Tetragonal SrIr4P3 from first principles

SrIr4P3 was built from SrRh4P3 (P4/mmm) by replacing Rh by Ir.

Method
r2SCAN: meta-GGA DFT (VASP), gave the structure
HSE06: hybrid DFT (VASP), at the r2SCAN geometry
PBEsol: plane-wave DFT (GPAW), relaxed for itself
PET-OMat-S: machine-learned potential, relaxed for itself

Computing times, on virtual CPUs of a shared Intel Xeon server
Method | k-points | One run
r2SCAN (VASP) | 9×9×4 | not given
r2SCAN (GPAW) | 9×9×4 | 3.3 min on 8 CPUs
PBEsol (GPAW) | 9×9×4 | 3 min on 2 CPUs
rSCAN (VASP) | 9×9×4 | not given
MS-PBEl (VASP) | 9×9×4 | not given
HSE06 (VASP) | 8×8×4 | not given
HSEsol (VASP) | 8×8×4 | not given
PET-OMat-S | n/a | under 1 s on 1 CPU
One run is the wall time to compute the 8-atom cell from scratch, at fixed geometry with those k-points, plus any analysis of its bands, orbitals and charges, which differs between methods. HSE06 (VASP) takes its exact exchange from every second k-point along each axis. HSEsol (VASP) takes its exact exchange from every second k-point along each axis.

The formation energy's elemental references include orthorhombic P. HSE06 tends to make a metal's bands too wide and its moments too large, so a GGA is often nearer to measurement. The density of states is a broadened average over interpolated bands, and can be 20% or more from the value at the Fermi level itself.

Structure
The crystal is tetragonal (P4/mmm). Its primitive cell in extended XYZ format, in Å:
8
Lattice="2.7937 0 2.7937 2.7937 0 -2.7937 0 8.6935 0" pbc="T T T"
P 0 4.347 0
P 2.794 1.684 0
P 2.794 7.009 0
Sr 0 0 0
Ir 1.397 2.915 -1.397
Ir 1.397 5.778 -1.397
Ir 1.397 2.915 1.397
Ir 1.397 5.778 1.397

Properties
Property | Method and value
Formation energy (eV/atom) | r2SCAN gives −0.763, PBEsol gives −0.686, PET-OMat-S gives −0.672
Volume per atom (Å³) | r2SCAN gives 16.96, PBEsol gives 16.58, PET-OMat-S gives 17.32
Bulk modulus (GPa) | PET-OMat-S gives 120
Density of states at E_F (states/eV per atom) | r2SCAN gives 0.33, HSE06 gives 0.25, PBEsol gives 0.35

It has no band gap in r2SCAN. It has none in HSE06 or HSEsol either.

Stability
At 0 K, PET-OMat-S finds no imaginary vibration in a supercell of 32 atoms.